Relaxed structures: Ga7Te10

In Ga7Te10, one Ga atom in 14 (site 2 of 3) was replaced by Li or Cu. All runs used one cell of 34 atoms, in which the atoms and the lattice relaxed.

Ga7Te10 (R32), relaxed in HSE06:
{"group": "R32", "cell": {"a": 14.626, "c": 18.038}, "sites": [["Ga", "6c", 0, 0, 0.0696], ["Ga", "18f", 0.0077, 0.4156, 0.7494], ["Ga", "18f", 0.0752, 0.192, 0.271], ["Te", "6c", 0, 0, 0.3316], ["Te", "9d", 0, 0.5814, 0], ["Te", "9e", 0, 0.1782, 0.5], ["Te", "18f", 0.0314, 0.467, 0.3928], ["Te", "18f", 0.0582, 0.8691, 0.1296]]}

Li substituting for Ga (site 2 of 3) in Ga7Te10 (R32), 1 in 14, relaxed in HSE06:
34
Lattice="7.3573 4.2859 5.9464 -7.3724 4.2596 5.9834 -0.0304 -8.5541 5.9708" pbc="T T T"
Ga 0.07 0.082 1.302
Ga -1.757 -1.594 4.583
Te 3.666 1.481 4.779
Te -0.603 -3.972 4.919
Ga 2.268 -0.689 4.892
Ga -0.419 2.452 4.884
Te -3.063 2.563 4.932
Te -0.126 0.01 5.969
Te 1.049 4.231 6.056
Te 2.934 -2.418 6.751
Li 4.618 1.102 7.313
Ga -1.334 -4.413 7.454
Ga -3.19 3.355 7.499
Te 5.093 3.606 8.165
Te 0.531 -6.06 8.364
Te -5.563 2.62 8.403
Te -1.481 -2.283 8.852
Te 2.766 0.134 9.103
Te -1.449 2.344 9.076
Te -5.546 -2.656 9.468
Te 5.067 -3.541 9.615
Te 0.442 6.124 9.639
Ga -3.176 -3.365 10.445
Ga 4.559 -1.14 10.492
Ga -1.427 4.434 10.59
Te 2.923 2.279 11.003
Te -0.196 -0.126 11.923
Te -3.14 -2.577 12.983
Te 3.718 -1.463 13.003
Ga 2.129 0.644 12.975
Te -0.475 3.845 12.975
Ga -0.489 -2.516 13.099
Ga -1.838 1.648 13.118
Ga 0.047 0.003 16.681

Li substituting for Ga (site 2 of 3) in Ga7Te10 (R32), 1 in 14, relaxed in PBEsol:
34
Lattice="7.1527 4.1869 5.8461 -7.2036 4.1991 5.9 -0.0147 -8.3876 5.874" pbc="T T T"
Ga 0.101 0.104 1.282
Ga -1.801 -1.534 4.495
Te 3.553 1.472 4.666
Te -0.575 -3.885 4.772
Ga 2.149 -0.691 4.806
Ga -0.383 2.429 4.8
Te -3.022 2.511 4.801
Te -0.182 0.019 5.94
Te 1.13 4.119 6.03
Te 2.768 -2.401 6.712
Li 4.482 1.097 7.2
Ga -1.268 -4.297 7.318
Ga -3.12 3.247 7.38
Te 4.88 3.623 7.985
Te 0.644 -5.899 8.226
Te -5.483 2.479 8.284
Te -1.332 -2.169 8.737
Te 2.582 0 8.816
Te -1.382 2.223 8.964
Te -5.417 -2.459 9.312
Te 4.884 -3.592 9.503
Te 0.531 5.995 9.522
Ga -3.074 -3.238 10.293
Ga 4.377 -1.158 10.303
Ga -1.375 4.34 10.443
Te 2.721 2.295 10.744
Te -0.236 -0.129 11.666
Ga 2.056 0.702 12.741
Te -3.083 -2.509 12.85
Te 3.574 -1.449 12.83
Te -0.456 3.781 12.847
Ga -0.436 -2.472 12.916
Ga -1.819 1.578 12.964
Ga 0.081 0.031 16.429

Li substituting for Ga (site 2 of 3) in Ga7Te10 (R32), 1 in 14, relaxed in r2SCAN:
34
Lattice="7.3348 4.269 5.944 -7.3613 4.2571 5.9848 -0.0235 -8.5301 5.9669" pbc="T T T"
Ga 0.087 0.088 1.294
Ga -1.788 -1.573 4.571
Te 3.652 1.463 4.773
Te -0.613 -3.948 4.903
Ga 2.243 -0.699 4.882
Ga -0.406 2.456 4.87
Te -3.052 2.553 4.926
Te -0.135 0.016 5.961
Te 1.064 4.223 6.06
Te 2.907 -2.436 6.752
Li 4.595 1.104 7.312
Ga -1.329 -4.386 7.441
Ga -3.177 3.339 7.495
Te 5.077 3.616 8.141
Te 0.553 -6.023 8.345
Te -5.552 2.598 8.393
Te -1.456 -2.262 8.854
Te 2.728 0.079 9.055
Te -1.443 2.322 9.079
Te -5.522 -2.616 9.475
Te 5.051 -3.554 9.644
Te 0.454 6.101 9.659
Ga -3.155 -3.345 10.445
Ga 4.525 -1.142 10.487
Ga -1.429 4.412 10.595
Te 2.879 2.304 10.984
Te -0.203 -0.12 11.932
Te -3.122 -2.564 12.987
Te 3.692 -1.447 13.003
Ga 2.123 0.677 12.968
Te -0.489 3.833 12.985
Ga -0.469 -2.507 13.112
Ga -1.844 1.631 13.15
Ga 0.064 0.012 16.688

Cu substituting for Ga (site 2 of 3) in Ga7Te10 (R32), 1 in 14, relaxed in HSE06:
34
Lattice="7.3829 4.2818 5.9277 -7.3705 4.2543 5.9319 -0.0175 -8.5471 5.9371" pbc="T T T"
Ga 0.085 0.058 1.291
Ga -1.779 -1.602 4.57
Te -0.59 -3.968 4.874
Ga 2.252 -0.674 4.892
Te 3.669 1.486 4.864
Ga -0.421 2.444 4.86
Te -3.066 2.553 4.901
Te -0.142 0.009 5.957
Te 1.054 4.229 6.009
Te 2.95 -2.383 6.781
Cu 4.684 1.161 7.307
Ga -1.33 -4.425 7.397
Ga -3.179 3.348 7.465
Te 5.128 3.559 8.104
Te 0.535 -6.073 8.309
Te -5.549 2.604 8.366
Te -1.456 -2.299 8.804
Te 2.898 0.087 8.872
Te -1.443 2.344 9.047
Te -5.528 -2.649 9.386
Te 5.119 -3.565 9.585
Te 0.467 6.105 9.577
Ga -3.17 -3.368 10.38
Ga 4.603 -1.145 10.41
Ga -1.423 4.449 10.545
Te 2.952 2.285 10.904
Te -0.158 -0.116 11.829
Te -3.119 -2.575 12.922
Te 3.74 -1.464 12.913
Ga 2.181 0.664 12.862
Ga -0.467 -2.505 13.012
Ga -1.794 1.642 13.049
Te -0.518 3.893 12.951
Ga 0.113 -0.009 16.577

Cu substituting for Ga (site 2 of 3) in Ga7Te10 (R32), 1 in 14, relaxed in PBEsol:
34
Lattice="7.1886 4.1832 5.8399 -7.1953 4.1721 5.8563 -0.0129 -8.3594 5.8503" pbc="T T T"
Ga 0.104 0.071 1.264
Ga -1.798 -1.533 4.493
Te -0.563 -3.876 4.748
Ga 2.15 -0.7 4.791
Te 3.557 1.471 4.771
Ga -0.374 2.411 4.783
Te -3.013 2.485 4.776
Te -0.174 0.014 5.935
Te 1.151 4.107 5.983
Te 2.787 -2.396 6.706
Cu 4.524 1.138 7.18
Ga -1.267 -4.299 7.284
Ga -3.098 3.222 7.352
Te 4.921 3.523 7.928
Te 0.641 -5.908 8.185
Te -5.461 2.436 8.234
Te -1.324 -2.171 8.704
Te 2.738 0.066 8.659
Te -1.361 2.208 8.94
Te -5.411 -2.445 9.258
Te 4.919 -3.588 9.474
Te 0.57 5.963 9.473
Ga -3.078 -3.233 10.251
Ga 4.42 -1.142 10.254
Ga -1.357 4.342 10.405
Te 2.769 2.34 10.724
Te -0.177 -0.12 11.595
Ga 2.111 0.715 12.681
Te -3.059 -2.502 12.814
Te 3.609 -1.448 12.777
Te -0.526 3.835 12.847
Ga -0.41 -2.459 12.853
Ga -1.784 1.563 12.89
Ga 0.128 0.026 16.347

Cu substituting for Ga (site 2 of 3) in Ga7Te10 (R32), 1 in 14, relaxed in r2SCAN:
34
Lattice="7.3607 4.26 5.931 -7.3539 4.2404 5.9367 -0.0136 -8.5096 5.9397" pbc="T T T"
Ga 0.094 0.052 1.281
Ga -1.806 -1.574 4.566
Ga -0.402 2.444 4.846
Te -0.602 -3.936 4.867
Ga 2.233 -0.695 4.878
Te 3.666 1.458 4.883
Te -3.05 2.535 4.895
Te -0.142 0.015 5.95
Te 1.079 4.214 6.009
Te 2.917 -2.417 6.773
Cu 4.64 1.148 7.324
Ga -1.325 -4.392 7.393
Ga -3.159 3.319 7.461
Te 5.104 3.532 8.078
Te 0.552 -6.038 8.295
Te -5.53 2.567 8.353
Te -1.434 -2.272 8.814
Te 2.873 0.077 8.839
Te -1.426 2.304 9.045
Te -5.507 -2.601 9.412
Te 5.095 -3.567 9.619
Te 0.49 6.07 9.598
Ga -3.15 -3.341 10.392
Ga 4.564 -1.137 10.418
Ga -1.411 4.41 10.544
Te 2.911 2.344 10.936
Te -0.152 -0.108 11.848
Te -3.093 -2.559 12.94
Te 3.714 -1.444 12.927
Ga 2.177 0.701 12.881
Ga -0.439 -2.494 13.034
Te -0.554 3.885 12.971
Ga -1.804 1.614 13.084
Ga 0.123 -0.003 16.596
